V4Fe4Bi3As (P-43m)

This crystal was modelled from VFeSb (F-43m) by replacing Sb by Bi, then replacing Bi by As, then replacing 75% of the As by Bi in an ordered pattern.

How was it computed?
The geometry is from r2SCAN (our DFT code, 500 eV cutoff) under symmetry constraints. Values from PBEsol (our DFT code) and the machine-learned potential SevenNet-l3i5 follow a separate relaxation.

Computing times, on virtual CPUs of a shared Intel Xeon (Granite Rapids) server
Method | k-points | One run
r2SCAN (our DFT code) | 4×4×4 | 82 s on 1 CPU
r2SCAN (VASP) | 4×4×4 | not given
PBEsol (our DFT code) | 4×4×4 | 42 s on 1 CPU
SevenNet-l3i5 | n/a | under 1 s on 1 CPU
One run is the wall time to compute the 12-atom cell from scratch, at fixed geometry with those k-points, plus any analysis of its bands, orbitals and charges, which differs between methods.

The properties listed below are for a state with no moment on Fe. Spin-orbit coupling is left out of the properties listed below, though the crystal holds Bi.

Where are the atoms?
The crystal is cubic (P-43m). Its primitive cell in extended XYZ format, in Å:
12
Lattice="0 5.7876 0 0 0 -5.7876 -5.7876 0 0" pbc="T T T"
V 0 0 0
V -2.894 0 -2.894
V -2.894 2.894 0
V 0 2.894 -2.894
Fe -1.504 4.398 -1.39
Fe -4.283 4.398 -4.398
Fe -4.283 1.39 -1.39
Fe -1.504 1.39 -4.398
Bi -2.894 2.894 -2.894
Bi 0 2.894 0
Bi 0 0 -2.894
As -2.894 0 0

What is known of its stability?
At 0 K, r2SCAN finds no imaginary vibration at the zone centre. In r2SCAN it is unstable against its elements.

What does the calculation predict?
Property | r2SCAN | PBEsol | SevenNet-l3i5
Band gap (eV) | 0.53 | 0.21 | n/a
Formation energy (eV/atom) | 0.203 | 0.029 | 0.118
Volume per atom (Å³) | 16.15 | 15.89 | 16.57
Bulk modulus (GPa) | n/a | 166 | 158
Harmonic-mean electron mass (m_e) | 0.690 | n/a | n/a
Harmonic-mean hole mass (m_e) | 1.05 | n/a | n/a
Shear modulus (GPa) | n/a | 23 | 22

In r2SCAN the gap is indirect; the valence edge is mainly Fe d; the conduction edge is mainly V d. The hybrid HSEsol in the program VASP has no result, as it failed a test of convergence.